Relaxed structures: GeTe

Biaxial strain was applied to GeTe in the (0001) plane. Positive strain is tensile. The atoms and the rest of the lattice relaxed, so that the only stress is the imposed one.

GeTe (R3m), -2.4% biaxial strain in the (0001) plane, relaxed in r2SCAN (VASP):
{"group": "R3m", "cell": {"a": 4.086, "c": 11.371}, "sites": [["Ge", "3a", 0, 0, 0.992], ["Te", "3a", 0, 0, 0.529]]}

GeTe (R3m), -2.4% biaxial strain in the (0001) plane, relaxed in PBE (GPAW):
{"group": "R3m", "cell": {"a": 4.117, "c": 11.127}, "sites": [["Ge", "3a", 0, 0, 0.9949], ["Te", "3a", 0, 0, 0.5261]]}

GeTe (R3m), -1.2% biaxial strain in the (0001) plane, relaxed in r2SCAN (VASP):
{"group": "R3m", "cell": {"a": 4.137, "c": 11.176}, "sites": [["Ge", "3a", 0, 0, 0.0076], ["Te", "3a", 0, 0, 0.4714]]}

GeTe (R3m), -1.2% biaxial strain in the (0001) plane, relaxed in PBEsol (Quantum ESPRESSO):
{"group": "R3m", "cell": {"a": 4.11, "c": 10.591}, "sites": [["Ge", "3a", 0, 0, 0.9984], ["Te", "3a", 0, 0, 0.5226]]}

GeTe (R3m), -1.2% biaxial strain in the (0001) plane, relaxed in PBE (GPAW):
{"group": "R3m", "cell": {"a": 4.168, "c": 10.981}, "sites": [["Ge", "3a", 0, 0, 0.9952], ["Te", "3a", 0, 0, 0.5258]]}

GeTe (R3m), +1.2% biaxial strain in the (0001) plane, relaxed in r2SCAN (VASP):
{"group": "R3m", "cell": {"a": 4.237, "c": 10.879}, "sites": [["Ge", "3a", 0, 0, 0.0071], ["Te", "3a", 0, 0, 0.4719]]}

GeTe (R3m), +1.2% biaxial strain in the (0001) plane, relaxed in PBEsol (Quantum ESPRESSO):
{"group": "R3m", "cell": {"a": 4.21, "c": 10.365}, "sites": [["Ge", "3a", 0, 0, 0.0013], ["Te", "3a", 0, 0, 0.4777]]}

GeTe (R3m), +1.2% biaxial strain in the (0001) plane, relaxed in PBE (GPAW):
{"group": "R3m", "cell": {"a": 4.269, "c": 10.725}, "sites": [["Ge", "3a", 0, 0, 0.9954], ["Te", "3a", 0, 0, 0.5256]]}

GeTe (R3m), +2.4% biaxial strain in the (0001) plane, relaxed in r2SCAN (VASP):
{"group": "R3m", "cell": {"a": 4.287, "c": 10.755}, "sites": [["Ge", "3a", 0, 0, 0.0071], ["Te", "3a", 0, 0, 0.4719]]}

GeTe (R3m), +2.4% biaxial strain in the (0001) plane, relaxed in PBEsol (Quantum ESPRESSO):
{"group": "R3m", "cell": {"a": 4.26, "c": 10.25}, "sites": [["Ge", "3a", 0, 0, 0.0011], ["Te", "3a", 0, 0, 0.4779]]}

GeTe (R3m), +2.4% biaxial strain in the (0001) plane, relaxed in PBE (GPAW):
{"group": "R3m", "cell": {"a": 4.32, "c": 10.612}, "sites": [["Ge", "3a", 0, 0, 0.0046], ["Te", "3a", 0, 0, 0.4744]]}

GeTe (R3m), +2.4% biaxial strain in the (0001) plane, other dimensions held, relaxed in r2SCAN (VASP):
{"group": "R3m", "cell": {"a": 4.287, "c": 11.018}, "sites": [["Ge", "3a", 0, 0, 0.0088], ["Te", "3a", 0, 0, 0.4702]]}

GeTe (R3m), +2.4% biaxial strain in the (0001) plane, other dimensions held, relaxed in PBEsol (Quantum ESPRESSO):
{"group": "R3m", "cell": {"a": 4.26, "c": 10.47}, "sites": [["Ge", "3a", 0, 0, 0.0029], ["Te", "3a", 0, 0, 0.4761]]}

GeTe (R3m), +2.4% biaxial strain in the (0001) plane, other dimensions held, relaxed in PBE (GPAW):
{"group": "R3m", "cell": {"a": 4.32, "c": 10.848}, "sites": [["Ge", "3a", 0, 0, 0.0063], ["Te", "3a", 0, 0, 0.4727]]}
